Relaxed structures: MnHgSe2

One point defect at a time was put into MnHgSe2: Mn vacancy; Se vacancy; Hg vacancy. The perfect cell has 32 atoms. Its lattice was held, and the atoms relaxed.

MnHgSe2 (P63/mmc), spin-polarized, relaxed in r2SCAN:
{"group": "P6_3/mmc", "cell": {"a": 3.541, "c": 19.075}, "sites": [["Hg", "2d", "1/3", "2/3", 0.75], ["Mn", "2a", 0, 0, 0], ["Se", "4f", "1/3", "2/3", 0.5738]]}

MnHgSe2 (P63/mmc), spin-polarized, relaxed in PBEsol:
{"group": "P6_3/mmc", "cell": {"a": 3.343, "c": 18.782}, "sites": [["Hg", "2c", "1/3", "2/3", 0.25], ["Mn", "2a", 0, 0, 0], ["Se", "4f", "1/3", "2/3", 0.0778]]}

MnHgSe2 (P63/mmc), spin-polarized, relaxed in r2SCAN+rVV10:
{"group": "P6_3/mmc", "cell": {"a": 3.502, "c": 18.592}, "sites": [["Hg", "2d", "1/3", "2/3", 0.75], ["Mn", "2a", 0, 0, 0], ["Se", "4f", "1/3", "2/3", 0.5766]]}

A neutral Mn vacancy in MnHgSe2 (P63/mmc), 32-atom cell, spin-polarized, relaxed in r2SCAN:
{"group": "P-3m1", "cell": {"a": 7.081, "c": 19.075}, "sites": [["Hg", "2d", "1/3", "2/3", 0.7508], ["Hg", "6i", 0.1759, 0.3517, 0.2459], ["Mn", "1b", 0, 0, 0.5], ["Mn", "3e", 0, 0.5, 0], ["Mn", "3f", 0, 0.5, 0.5], ["Se", "2d", "1/3", "2/3", 0.5738], ["Se", "2d", "1/3", "2/3", 0.9256], ["Se", "6i", 0.1667, 0.3335, 0.4259], ["Se", "6i", 0.1749, 0.3499, 0.0733]]}

A neutral Mn vacancy in MnHgSe2 (P63/mmc), 32-atom cell, spin-polarized, relaxed in PBEsol:
{"group": "P-3m1", "cell": {"a": 6.685, "c": 18.782}, "sites": [["Hg", "2d", "1/3", "2/3", 0.7535], ["Hg", "6i", 0.1705, 0.341, 0.2385], ["Mn", "1b", 0, 0, 0.5], ["Mn", "3e", 0, 0.5, 0], ["Mn", "3f", 0, 0.5, 0.5], ["Se", "2d", "1/3", "2/3", 0.5779], ["Se", "2d", "1/3", "2/3", 0.9227], ["Se", "6i", 0.1665, 0.333, 0.0752], ["Se", "6i", 0.1667, 0.3334, 0.4218]]}

A neutral Mn vacancy in MnHgSe2 (P63/mmc), 32-atom cell, spin-polarized, relaxed in r2SCAN+rVV10:
{"group": "P-3m1", "cell": {"a": 7.004, "c": 18.592}, "sites": [["Hg", "2d", "1/3", "2/3", 0.7508], ["Hg", "6i", 0.1785, 0.3571, 0.2425], ["Mn", "1b", 0, 0, 0.5], ["Mn", "3e", 0, 0.5, 0], ["Mn", "3f", 0, 0.5, 0.5], ["Se", "2d", "1/3", "2/3", 0.5765], ["Se", "2d", "1/3", "2/3", 0.9236], ["Se", "6i", 0.1665, 0.3331, 0.4228], ["Se", "6i", 0.1695, 0.3391, 0.0752]]}

A neutral Se vacancy in MnHgSe2 (P63/mmc), 32-atom cell, spin-polarized, relaxed in r2SCAN:
{"group": "P3m1", "cell": {"a": 7.081, "c": 19.075}, "sites": [["Hg", "1a", 0, 0, 0.2419], ["Hg", "1c", "2/3", "1/3", 0.7415], ["Hg", "3d", 0.1669, 0.3339, 0.7501], ["Hg", "3d", 0.5005, 0.001, 0.2526], ["Mn", "1b", "1/3", "2/3", 0.0032], ["Mn", "1b", "1/3", "2/3", 0.5005], ["Mn", "3d", 0.3313, 0.1656, 0.5], ["Mn", "3d", 0.3602, 0.1801, 0.997], ["Se", "1a", 0, 0, 0.4245], ["Se", "1c", "2/3", "1/3", 0.5736], ["Se", "1c", "2/3", "1/3", 0.9098], ["Se", "3d", 0.1641, 0.3282, 0.9316], ["Se", "3d", 0.1666, 0.3333, 0.5744], ["Se", "3d", 0.5, 0.0001, 0.4265], ["Se", "3d", 0.5009, 0.0018, 0.0768]]}

A neutral Se vacancy in MnHgSe2 (P63/mmc), 32-atom cell, spin-polarized, relaxed in PBEsol:
{"group": "P3m1", "cell": {"a": 6.685, "c": 18.782}, "sites": [["Hg", "1a", 0, 0, 0.2456], ["Hg", "1c", "2/3", "1/3", 0.7469], ["Hg", "3d", 0.001, 0.5005, 0.2493], ["Hg", "3d", 0.1668, 0.3337, 0.751], ["Mn", "1b", "1/3", "2/3", 0.0032], ["Mn", "1b", "1/3", "2/3", 0.4996], ["Mn", "3d", 0.3329, 0.1664, 0.4996], ["Mn", "3d", 0.3556, 0.1778, 0.9985], ["Se", "1a", 0, 0, 0.4215], ["Se", "1c", "2/3", "1/3", 0.5772], ["Se", "1c", "2/3", "1/3", 0.9145], ["Se", "3d", 0.1652, 0.3304, 0.9267], ["Se", "3d", 0.1666, 0.3332, 0.5775], ["Se", "3d", 0.5, 0, 0.4219], ["Se", "3d", 0.5015, 0.003, 0.0802]]}

A neutral Se vacancy in MnHgSe2 (P63/mmc), 32-atom cell, spin-polarized, relaxed in r2SCAN+rVV10:
{"group": "P3m1", "cell": {"a": 7.004, "c": 18.592}, "sites": [["Hg", "1a", 0, 0, 0.2348], ["Hg", "1c", "2/3", "1/3", 0.7418], ["Hg", "3d", 0.167, 0.334, 0.7511], ["Hg", "3d", 0.5003, 0.0005, 0.2527], ["Mn", "1b", "1/3", "2/3", 0.0035], ["Mn", "1b", "1/3", "2/3", 0.5007], ["Mn", "3d", 0.3301, 0.1651, 0.4997], ["Mn", "3d", 0.3588, 0.1794, 0.998], ["Se", "1a", 0, 0, 0.4206], ["Se", "1c", "2/3", "1/3", 0.5758], ["Se", "1c", "2/3", "1/3", 0.9081], ["Se", "3d", 0.1641, 0.3282, 0.9295], ["Se", "3d", 0.1665, 0.3331, 0.5772], ["Se", "3d", 0.5, 0, 0.4239], ["Se", "3d", 0.5005, 0.001, 0.0801]]}

A neutral Hg vacancy in MnHgSe2 (P63/mmc), 32-atom cell, spin-polarized, relaxed in r2SCAN:
{"group": "P-6m2", "cell": {"a": 7.081, "c": 19.075}, "sites": [["Hg", "1d", "1/3", "2/3", 0.5], ["Hg", "3j", 0.1684, 0.3369, 0], ["Hg", "3k", 0.3336, 0.1668, 0.5], ["Mn", "2g", 0, 0, 0.2511], ["Mn", "6n", 0.5005, 0.0011, 0.2506], ["Se", "2h", "1/3", "2/3", 0.324], ["Se", "2i", "2/3", "1/3", 0.1765], ["Se", "6n", 0.1666, 0.3332, 0.1773], ["Se", "6n", 0.3334, 0.1667, 0.3247]]}

A neutral Hg vacancy in MnHgSe2 (P63/mmc), 32-atom cell, spin-polarized, relaxed in PBEsol:
{"group": "P-6m2", "cell": {"a": 6.685, "c": 18.782}, "sites": [["Hg", "1f", "2/3", "1/3", 0.5], ["Hg", "3j", 0.5008, 0.0015, 0], ["Hg", "3k", 0.1666, 0.3332, 0.5], ["Mn", "2h", "1/3", "2/3", 0.2508], ["Mn", "6n", 0.3324, 0.1662, 0.2505], ["Se", "2g", 0, 0, 0.1721], ["Se", "2i", "2/3", "1/3", 0.328], ["Se", "6n", 0.0001, 0.5, 0.1731], ["Se", "6n", 0.1667, 0.3335, 0.3286]]}

A neutral Hg vacancy in MnHgSe2 (P63/mmc), 32-atom cell, spin-polarized, relaxed in r2SCAN+rVV10:
{"group": "P-6m2", "cell": {"a": 7.004, "c": 18.592}, "sites": [["Hg", "1d", "1/3", "2/3", 0.5], ["Hg", "3j", 0.1685, 0.3371, 0], ["Hg", "3k", 0.3336, 0.1668, 0.5], ["Mn", "2g", 0, 0, 0.2501], ["Mn", "6n", 0.5009, 0.0017, 0.2494], ["Se", "2h", "1/3", "2/3", 0.3253], ["Se", "2i", "2/3", "1/3", 0.1718], ["Se", "6n", 0.1666, 0.3332, 0.1736], ["Se", "6n", 0.3336, 0.1668, 0.3264]]}
